Relaxed structures: BaTi2AlO6

In BaTi2AlO6, every Al atom was replaced by Ga, In or Tl. Each began in the structure of BaTi2AlO6, and the atoms and the lattice relaxed within its symmetry.

BaTi2GaO6 (Cm), spin-polarized, relaxed in PBEsol (VASP):
{"group": "Cm", "cell": {"a": 9.187, "b": 5.725, "c": 5.324, "beta": 125.27}, "sites": [["Ba", "2a", 0.2509, 0.5, 0.7606], ["Ga", "2a", 0.4992, 0.5, 0.4978], ["O", "2a", 0.2444, 0.5, 0.2984], ["O", "2a", 0.2501, 0, 0.5646], ["O", "4b", 0.0641, 0.2104, 0.8567], ["O", "4b", 0.4361, 0.2087, 0.2293], ["Ti", "2a", 0.0061, 0.5, 0.0062], ["Ti", "2a", 0.2489, 0, 0.2003]]}

BaTi2InO6 (Cm), spin-polarized, relaxed in PBEsol (VASP):
{"group": "Cm", "cell": {"a": 9.354, "b": 5.675, "c": 6.547, "beta": 117.26}, "sites": [["Ba", "2a", 0.2873, 0.5, 0.8041], ["In", "2a", 0.4865, 0.5, 0.4134], ["O", "2a", 0.214, 0, 0.3935], ["O", "2a", 0.2406, 0.5, 0.384], ["O", "4b", 0.0862, 0.2489, 0.9525], ["O", "4b", 0.4056, 0.2144, 0.1677], ["Ti", "2a", 0.0597, 0.5, 0.1271], ["Ti", "2a", 0.2285, 0, 0.1376]]}

BaTi2TlO6 (Cm), unstable to distortion according to a learned potential, relaxed in PBEsol (VASP):
{"group": "Cm", "cell": {"a": 9.507, "b": 5.738, "c": 6.286, "beta": 116.58}, "sites": [["Ba", "2a", 0.2883, 0.5, 0.8091], ["O", "2a", 0.2253, 0.5, 0.3742], ["O", "2a", 0.2278, 0, 0.4159], ["O", "4b", 0.0881, 0.2436, 0.942], ["O", "4b", 0.4019, 0.2085, 0.1585], ["Ti", "2a", 0.0519, 0.5, 0.111], ["Ti", "2a", 0.2321, 0, 0.1404], ["Tl", "2a", 0.4945, 0.5, 0.4487]]}

BaTi2InO6 (Cm), held on the lattice of BaTi2AlO6, spin-polarized, relaxed in r2SCAN (VASP):
{"group": "Cm", "cell": {"a": 9.153, "b": 5.615, "c": 5.312, "beta": 125.19}, "sites": [["Ba", "2a", 0.2506, 0.5, 0.7598], ["In", "2a", 0.0078, 0, 0.4987], ["O", "2a", 0.2378, 0.5, 0.3038], ["O", "2a", 0.2636, 0, 0.5758], ["O", "4b", 0.0627, 0.219, 0.8662], ["O", "4b", 0.43, 0.2057, 0.209], ["Ti", "2a", 0.0052, 0.5, 0.0053], ["Ti", "2a", 0.2495, 0, 0.2061]]}

BaTi2InO6 (Cm), held on the lattice of BaTi2AlO6, spin-polarized, relaxed in PBEsol (VASP):
{"group": "Cm", "cell": {"a": 9.104, "b": 5.624, "c": 5.283, "beta": 125.47}, "sites": [["Ba", "2a", 0.2516, 0, 0.2632], ["In", "2a", 0.4906, 0.5, 0.4802], ["O", "2a", 0.234, 0.5, 0.0384], ["O", "2a", 0.2615, 0, 0.8299], ["O", "4b", 0.0719, 0.2958, 0.3526], ["O", "4b", 0.4352, 0.2846, 0.7431], ["Ti", "2a", 0.2512, 0.5, 0.7019], ["Ti", "2a", 0.4967, 0, 0.9948]]}
